Trigonal Ga2Sb2S3Te3 from first principles

Ga2Sb2S3Te3 was built from Bi2Sb2S3Te3 (R-3m; itself made from Bi2Te3 by substitution) by replacing Bi by Ga.

How was it computed?
r2SCAN+D3(BJ): meta-GGA DFT (our DFT code), gave the structure
HSE06+D3(BJ): hybrid DFT (our DFT code), relaxed for itself
rVV10: plane-wave DFT (our DFT code), relaxed for itself

Computing times, on virtual CPUs of a shared AMD EPYC server
Method | k-points | One run
r2SCAN+D3(BJ) (our DFT code) | 9×9×9 | 2.9 min on 1 CPU
rVV10 (our DFT code) | 9×9×9 | 1.7 min on 1 CPU
r2SCAN+rVV10 (VASP) | 9×9×9 | not given
TM (VASP) | 9×9×9 | not given
HISS+SOC (our DFT code) | 5×5×5 | 2.3 min on 16 CPUs
HSE06+D3(BJ) (our DFT code) | 9×9×9 | 56 s on 16 CPUs
One run is the wall time to compute the 10-atom cell from scratch, at fixed geometry with those k-points, plus any analysis of its bands, orbitals and charges, which differs between methods.

A machine-learned potential finds that this structure, once disturbed, distorts and gains at least 45 meV per atom. The formation energy's elemental references include the S8 molecule. HSE06+D3(BJ) (our DFT code): In tests on layered crystals, this functional made a layer's own lattice about 1% too small, and put the layers about 3% too close. HSE06+D3(BJ) tends to make a metal's bands too wide and its moments too large, so a GGA is often nearer to measurement. The density of states is a broadened average over interpolated bands, and can be 20% or more from the value at the Fermi level itself.

Where are the atoms?
The crystal is trigonal (R-3m). Its primitive cell in fractional coordinates:
a, b, c = 3.839, 3.839, 19.449 Å; α, β, γ = 95.66°, 90°, 60°
S 0.3793 0.2414 0.8621
S 0 0 0
S 0.6207 0.7586 0.1379
Sb 0.2046 0.5908 0.3862
Sb 0.7954 0.4092 0.6138
Te 0.0965 0.807 0.7105
Te 0.9035 0.193 0.2895
Te 0.5 0 0.5
Ga 0.3057 0.3886 0.0829
Ga 0.6943 0.6114 0.9171

What does the calculation predict?
Method | Formation energy (eV/atom) | Volume per atom (Å³) | Density of states at E_F (states/eV per atom) | Highest phonon at Γ (cm⁻¹)
r2SCAN+D3(BJ) | −0.282 | 24.67 | 0.19 | 272
HSE06+D3(BJ) | −0.320 | 23.30 | 0.16 | n/a
rVV10 | −0.244 | 25.91 | 0.29 | 238

It has no band gap in r2SCAN+D3(BJ). It has none in HSE06+D3(BJ) either.

What is known of its stability?
At 0 K, r2SCAN+D3(BJ) finds it unstable, with imaginary vibration at the zone centre (down to 148i cm⁻¹).